Computed properties of RbTlSnF6 (P3m1)

RbTlSnF6 was derived from Tl2SnF6 (P-3m1) by replacing 50% of the Tl by Cs in an ordered pattern, then replacing Cs by Rb.

Our DFT code relaxed the cell in PBE, with our DFT code's soft PAW datasets, plane waves to 420 eV, Gaussian smearing of 0.02 eV. That geometry also served for the hybrid HSE06@PBE (GPAW). A copy was also relaxed with the machine-learned potential SevenNet-0.

Computing times, on virtual CPUs of a shared Intel Xeon (Granite Rapids) server
Method | k-points | One run
PBE (our DFT code) | 5×5×5 | not given
MS2 (GPAW) | 5×5×5 | 5.8 min on 2 CPUs
HSE06@PBE (GPAW) | 3×3×3 | 1.8 min on 2 CPUs
SevenNet-0 | n/a | under 1 s on 1 CPU
One run is the wall time to compute the 9-atom cell from scratch, at fixed geometry with those k-points, plus any analysis of its bands, orbitals and charges, which differs between methods.

The HSE06@PBE k-mesh misses a band edge, which was reached by a step of 0.10 eV along the PBE bands. Spin-orbit coupling is left out of the properties listed below, though the crystal holds Tl.

Property | PBE | HSE06@PBE | SevenNet-0
Band gap (eV) | 4.86 | 6.23 | n/a
Formation energy (eV/atom) | −2.494 | n/a | −2.487
Volume per atom (Å³) | 18.40 | n/a | 18.29
Bulk modulus (GPa) | 19 | n/a | 22
Long-wavelength refractive index | 1.57 | n/a | n/a

In PBE the gap is indirect; the valence edge is mainly F p and Tl s. PBEsol in the program VASP disagrees on the volume per atom, giving 16.73 Å³.

At 0 K, PBE finds a vibration that is very soft or unstable.

The crystal is trigonal (P3m1). Its primitive cell in POSCAR format:
RbTlSnF6
1.0
6.1926 0 0
-3.0963 5.3629 0
0 0 4.9866
F Sn Rb Tl
6 1 1 1
Direct
0.844 0.156 0.7764
0.844 0.6881 0.7764
0.3119 0.156 0.7764
0.1559 0.8441 0.2199
0.1559 0.3118 0.2199
0.6882 0.8441 0.2199
0 0 0.9982
0.6667 0.3333 0.3071
0.3333 0.6667 0.7058

Sn has 6 F at 2.00 to 2.01 Å.